Computed properties of NaLaHf2O6 (I-42m)

NaLaHf2O6 was built from NaLaTi2O6 (I-42m; itself made from SrTiO3 by substitution) by replacing Ti by Hf.

The geometry is from PBEsol (GPAW, 800 eV cutoff) under symmetry constraints. Single-point runs followed with LAK (VASP) and LDA (VASP). Values from the machine-learned potential MACE-MPA-0 follow a separate relaxation.

Computing times, on virtual CPUs of a shared server
Method | k-points | One run
PBEsol (GPAW) | 7×7×7 | 7 min on 4 CPUs
LDA (VASP) | 7×7×7 | not given
LAK (VASP) | 7×7×7 | not given
MACE-MPA-0 | n/a | under 1 s on 1 CPU
One run is the wall time to compute the 10-atom cell from scratch, at fixed geometry with those k-points, plus any analysis of its bands, orbitals and charges, which differs between methods.

A machine-learned potential finds that this structure, once disturbed, distorts and gains at least 14 meV per atom. In LDA, the conduction edge lies off the points of symmetry and was only roughly located, which at times puts the electron mass 10% or more off.

{"space_group": "I-42m (No. 121)", "abc_angstrom": [5.654, 5.654, 8.278], "angles": [90, 90, 90], "sites": [["O", "8i", 0.3172, 0.3172, 0.2349], ["O", "4c", 0, 0.5, 0], ["Na", "2a", 0, 0, 0], ["Hf", "4d", 0, 0.5, 0.25], ["La", "2b", 0, 0, 0.5]]}

La has 8 O at 2.43 to 2.83 Å.

Property | Method and value
Band gap (eV) | PBEsol gives 3.99, LAK gives 4.85, LDA gives 3.93
Formation energy (eV/atom) | PBEsol gives −3.264, MACE-MPA-0 gives −3.429
Volume per atom (Å³) | PBEsol gives 13.23, MACE-MPA-0 gives 13.48
Harmonic-mean electron mass (m_e) | LDA gives 1.181
Harmonic-mean hole mass (m_e) | LDA gives 1.15

In PBEsol the gap is indirect; the valence edge is mainly O p; the conduction edge is mainly Hf d and La f.

At 0 K, MACE-MPA-0 finds it unstable, with imaginary vibration at the zone centre (down to 125i cm⁻¹).